VMoTaO6 (P42nm)

This crystal was built from VTiTaO6 (P42nm) by replacing Ti by Mo.

How was it computed?
Our DFT code relaxed the cell in r2SCAN, with our DFT code's soft PAW datasets, plane waves to 500 eV, Gaussian smearing of 0.1 eV. That geometry also served for MS0 (VASP). A copy was also relaxed with PBEsol (our DFT code) and the machine-learned potential MACE-MPA-0.

Computing times, on virtual CPUs of a shared Intel Xeon server
Method | k-points | One run
r2SCAN (our DFT code) | 7×7×4 | 2.9 min on 6 CPUs
r2SCAN (VASP) | 7×7×4 | not given
PBEsol (our DFT code) | 7×7×4 | 2.4 min on 4 CPUs
r2SCAN+rVV10 (our DFT code) | 7×7×4 | 4.1 min on 2 CPUs
MS0 (VASP) | 7×7×4 | not given
HSE06 (our DFT code) | 7×7×4 | 3.2 min on 16 CPUs
HSE06 (VASP) | 4×4×2 | not given
MACE-MPA-0 | n/a | 2.3 s on 1 CPU
PBEsol+DMFT (w2dynamics) | 8×8×4 | not given
One run is the wall time to compute the 18-atom cell from scratch, at fixed geometry with those k-points, plus any analysis of its bands, orbitals and charges, which differs between methods. DMFT's k-points and times are for primitive cells, which can have fewer atoms, and one run covers its bands and all the iterations of its loop.

r2SCAN often misses the gap of magnetic compounds like this one. MS0 is the first meta-GGA “made simple”. The density of states is a broadened average over interpolated bands, and can be 20% or more from the value at the Fermi level itself. Bulk VMoTaO6 was computed with parallel spins. At its relaxed geometry under PBEsol, the lower of two antiparallel starts ends about 40 meV per magnetic atom lower, so the moment, gap and stability given are not the ground state's. A review of the runs doubts the formation energy, band gap, spin moment per atom and density of states from MS0 (VASP), as the run may have ended in a false, metastable or unconverged electronic or spin state.

Where are the atoms?
Tetragonal, P42nm (No. 102), with a = 4.666 Å, c = 9.194 Å
O 4c (0.202, 0.202, 0.175), 4c (0.199, 0.199, 0.836), 4c (0.197, 0.197, 0.501)
Mo 2a (0, 0, 0.004)
V 2a (0, 0, 0.667)
Ta 2a (0, 0, 0.334)

What is known of its stability?
At 0 K, MACE-MPA-0 finds no imaginary vibration in a supercell of 72 atoms.

What does the calculation predict?
Property | r2SCAN | PBEsol | MACE-MPA-0 | MS0
Formation energy (eV/atom) | −2.613 | −2.366 | n/a | n/a
Spin moment per atom (μB) | 0.44 | 0.44 | n/a | 0.31
Volume per atom (Å³) | 11.12 | 10.95 | 11.73 | n/a
Bulk modulus (GPa) | n/a | n/a | 212 | n/a
Density of states within 0.4 eV of E_F (states/eV per atom) | 0.33 | 0.48 | n/a | 0.31

It has no band gap in r2SCAN, and the states at the Fermi level are mainly V d and Mo d. Dynamical mean-field theory (PBEsol+DMFT in w2dynamics; U = 3.7 eV and J = 0.53 eV on Mo d; U = 5.8 eV and J = 0.64 eV on V d; a static U of 8 eV on O p) describes the paramagnet at 600 K. Such results depend on U and J, and some true Mott insulators stay metals. The paramagnet is a bad metal with frozen moments, and no quasiparticles at the Fermi level. It has unscreened d moments of up to 2.0 μB.